Relaxed structures: Eu3SnZnTe5

Hydrostatic pressure was applied to Eu3SnZnTe5. The atoms and the lattice relaxed at each pressure.

Eu3SnZnTe5 (R3m), at 0.5 GPa, spin-polarized, relaxed in PBEsol:
{"group": "R3m", "cell": {"a": 4.381, "c": 54.34}, "sites": [["Eu", "3a", 0, 0, 0.2988], ["Eu", "3a", 0, 0, 0.7015], ["Eu", "3a", 0, 0, 0.8957], ["Sn", "3a", 0, 0, 0.105], ["Te", "3a", 0, 0, 0.0002], ["Te", "3a", 0, 0, 0.1932], ["Te", "3a", 0, 0, 0.4038], ["Te", "3a", 0, 0, 0.5974], ["Te", "3a", 0, 0, 0.8053], ["Zn", "3a", 0, 0, 0.4992]]}

Eu3SnZnTe5 (R3m), at 0.5 GPa, spin-polarized, relaxed in r2SCAN:
{"group": "R3m", "cell": {"a": 4.482, "c": 55.188}, "sites": [["Eu", "3a", 0, 0, 0.2988], ["Eu", "3a", 0, 0, 0.7024], ["Eu", "3a", 0, 0, 0.895], ["Sn", "3a", 0, 0, 0.1052], ["Te", "3a", 0, 0, 0.0006], ["Te", "3a", 0, 0, 0.1928], ["Te", "3a", 0, 0, 0.4046], ["Te", "3a", 0, 0, 0.5971], ["Te", "3a", 0, 0, 0.805], ["Zn", "3a", 0, 0, 0.4987]]}

Eu3SnZnTe5 (R3m), at 1 GPa, spin-polarized, relaxed in PBEsol:
{"group": "R3m", "cell": {"a": 4.363, "c": 54.178}, "sites": [["Eu", "3a", 0, 0, 0.2988], ["Eu", "3a", 0, 0, 0.7015], ["Eu", "3a", 0, 0, 0.8957], ["Sn", "3a", 0, 0, 0.1049], ["Te", "3a", 0, 0, 0.0002], ["Te", "3a", 0, 0, 0.1932], ["Te", "3a", 0, 0, 0.4038], ["Te", "3a", 0, 0, 0.5974], ["Te", "3a", 0, 0, 0.8054], ["Zn", "3a", 0, 0, 0.4992]]}

Eu3SnZnTe5 (R3m), at 1 GPa, spin-polarized, relaxed in r2SCAN:
{"group": "R3m", "cell": {"a": 4.464, "c": 55.002}, "sites": [["Eu", "3a", 0, 0, 0.2988], ["Eu", "3a", 0, 0, 0.7023], ["Eu", "3a", 0, 0, 0.895], ["Sn", "3a", 0, 0, 0.1051], ["Te", "3a", 0, 0, 0.0006], ["Te", "3a", 0, 0, 0.1927], ["Te", "3a", 0, 0, 0.4046], ["Te", "3a", 0, 0, 0.5971], ["Te", "3a", 0, 0, 0.805], ["Zn", "3a", 0, 0, 0.4987]]}

Eu3SnZnTe5 (R3m), at 2 GPa, spin-polarized, relaxed in PBEsol:
{"group": "R3m", "cell": {"a": 4.331, "c": 53.895}, "sites": [["Eu", "3a", 0, 0, 0.2987], ["Eu", "3a", 0, 0, 0.7014], ["Eu", "3a", 0, 0, 0.8958], ["Sn", "3a", 0, 0, 0.1049], ["Te", "3a", 0, 0, 0.0001], ["Te", "3a", 0, 0, 0.1932], ["Te", "3a", 0, 0, 0.4037], ["Te", "3a", 0, 0, 0.5974], ["Te", "3a", 0, 0, 0.8054], ["Zn", "3a", 0, 0, 0.4993]]}

Eu3SnZnTe5 (R3m), at 2 GPa, spin-polarized, relaxed in r2SCAN:
{"group": "R3m", "cell": {"a": 4.429, "c": 54.66}, "sites": [["Eu", "3a", 0, 0, 0.2988], ["Eu", "3a", 0, 0, 0.7022], ["Eu", "3a", 0, 0, 0.8951], ["Sn", "3a", 0, 0, 0.1051], ["Te", "3a", 0, 0, 0.0006], ["Te", "3a", 0, 0, 0.1927], ["Te", "3a", 0, 0, 0.4046], ["Te", "3a", 0, 0, 0.5971], ["Te", "3a", 0, 0, 0.805], ["Zn", "3a", 0, 0, 0.4988]]}
